Relaxed structures: Al3P2As

Biaxial strain was applied to Al3P2As in the (110) plane. Positive strain is tensile. Indices refer to the conventional cell of the ordered crystal (I-4m2). On the cubic axes of the simpler crystal in which P and As aren't told apart, (110) is of the type {100}. The atoms and the rest of the lattice relaxed, so that the only stress is the imposed one.

Al3P2As (I-4m2), -0.5% biaxial strain in the (110) plane, relaxed in PBEsol (VASP):
{"group": "F222", "cell": {"a": 5.514, "b": 5.57, "c": 16.526}, "sites": [["Al", "4b", 0, 0, 0.5], ["Al", "8g", 0, 0, 0.1626], ["As", "4d", 0.25, 0.25, 0.75], ["P", "8h", 0.25, 0.25, 0.0813]]}

Al3P2As (I-4m2), -0.5% biaxial strain in the (110) plane, relaxed in LDA (GPAW):
{"group": "F222", "cell": {"a": 5.476, "b": 5.532, "c": 16.414}, "sites": [["Al", "4b", 0, 0, 0.5], ["Al", "8g", 0, 0, 0.1628], ["As", "4d", 0.25, 0.25, 0.75], ["P", "8h", 0.25, 0.25, 0.0814]]}

Al3P2As (I-4m2), +0.5% biaxial strain in the (110) plane, relaxed in PBEsol (VASP):
{"group": "F222", "cell": {"a": 5.513, "b": 5.569, "c": 16.692}, "sites": [["Al", "4b", 0, 0, 0.5], ["Al", "8g", 0, 0, 0.1627], ["As", "4c", 0.25, 0.25, 0.25], ["P", "8h", 0.25, 0.25, 0.5813]]}

Al3P2As (I-4m2), +0.5% biaxial strain in the (110) plane, relaxed in LDA (GPAW):
{"group": "F222", "cell": {"a": 5.475, "b": 5.531, "c": 16.579}, "sites": [["Al", "4b", 0, 0, 0.5], ["Al", "8g", 0, 0, 0.1628], ["As", "4c", 0.25, 0.25, 0.25], ["P", "8h", 0.25, 0.25, 0.5814]]}

Al3P2As (I-4m2), +1% biaxial strain in the (110) plane, relaxed in PBEsol (VASP):
{"group": "F222", "cell": {"a": 5.484, "b": 5.597, "c": 16.775}, "sites": [["Al", "4b", 0, 0, 0.5], ["Al", "8g", 0, 0, 0.1627], ["As", "4c", 0.25, 0.25, 0.25], ["P", "8h", 0.25, 0.25, 0.5813]]}

Al3P2As (I-4m2), +1% biaxial strain in the (110) plane, relaxed in LDA (GPAW):
{"group": "F222", "cell": {"a": 5.446, "b": 5.559, "c": 16.661}, "sites": [["Al", "4b", 0, 0, 0.5], ["Al", "8g", 0, 0, 0.1629], ["As", "4c", 0.25, 0.25, 0.25], ["P", "8h", 0.25, 0.25, 0.5814]]}

Al3P2As (I-4m2), +1% biaxial strain in the (110) plane, other dimensions held, relaxed in PBEsol (VASP):
{"group": "F222", "cell": {"a": 5.541, "b": 5.597, "c": 16.775}, "sites": [["Al", "4b", 0, 0, 0.5], ["Al", "8g", 0, 0, 0.1627], ["As", "4c", 0.25, 0.25, 0.25], ["P", "8h", 0.25, 0.25, 0.5813]]}

Al3P2As (I-4m2), +1% biaxial strain in the (110) plane, other dimensions held, relaxed in LDA (GPAW):
{"group": "F222", "cell": {"a": 5.504, "b": 5.559, "c": 16.661}, "sites": [["Al", "4b", 0, 0, 0.5], ["Al", "8g", 0, 0, 0.1629], ["As", "4c", 0.25, 0.25, 0.25], ["P", "8h", 0.25, 0.25, 0.5814]]}
